Relaxed structures: WO3

Shear strain was applied to WO3 between [001] and [110]. The strain is the decrease of the right angle between them, in hundredths of a radian. Only the atoms relaxed in the strained cells.

WO3 (Im-3), +1.8% shear strain between [001] and [110], relaxed in PBE (VASP):
{"group": "P-1", "cell": {"a": 6.585, "b": 6.641, "c": 6.641, "alpha": 109.47, "beta": 109.13, "gamma": 109.13}, "sites": [["O", "2i", 0.0039, 0.252, 0.7519], ["O", "2i", 0.248, 0.5, 0.252], ["O", "2i", 0.2481, 0.9962, 0.7481], ["O", "2i", 0.2519, 0.752, 0.0039], ["O", "2i", 0.252, 0.248, 0.4999], ["O", "2i", 0.5, 0.748, 0.752], ["W", "1b", 0, 0, 0.5], ["W", "1c", 0, 0.5, 0], ["W", "1d", 0.5, 0, 0], ["W", "1h", 0.5, 0.5, 0.5]]}

WO3 (Im-3), +3.6% shear strain between [001] and [110], relaxed in PBE (VASP):
{"group": "P-1", "cell": {"a": 6.529, "b": 6.642, "c": 6.642, "alpha": 109.46, "beta": 108.78, "gamma": 108.78}, "sites": [["O", "2i", 0.0033, 0.2517, 0.7516], ["O", "2i", 0.2482, 0.4998, 0.2516], ["O", "2i", 0.2483, 0.9967, 0.7484], ["O", "2i", 0.2517, 0.7516, 0.0034], ["O", "2i", 0.2518, 0.2483, 0.5001], ["O", "2i", 0.5, 0.7483, 0.7516], ["W", "1b", 0, 0, 0.5], ["W", "1c", 0, 0.5, 0], ["W", "1d", 0.5, 0, 0], ["W", "1h", 0.5, 0.5, 0.5]]}

WO3 (Im-3), +5.4% shear strain between [001] and [110], relaxed in PBE (VASP):
{"group": "P-1", "cell": {"a": 6.472, "b": 6.642, "c": 6.642, "alpha": 109.45, "beta": 108.43, "gamma": 108.43}, "sites": [["O", "2i", 0.0033, 0.2516, 0.7517], ["O", "2i", 0.2481, 0.4999, 0.2517], ["O", "2i", 0.2483, 0.9967, 0.7484], ["O", "2i", 0.2517, 0.7516, 0.0033], ["O", "2i", 0.2519, 0.2483, 0.5001], ["O", "2i", 0.5, 0.2516, 0.2484], ["W", "1b", 0, 0, 0.5], ["W", "1c", 0, 0.5, 0], ["W", "1d", 0.5, 0, 0], ["W", "1h", 0.5, 0.5, 0.5]]}
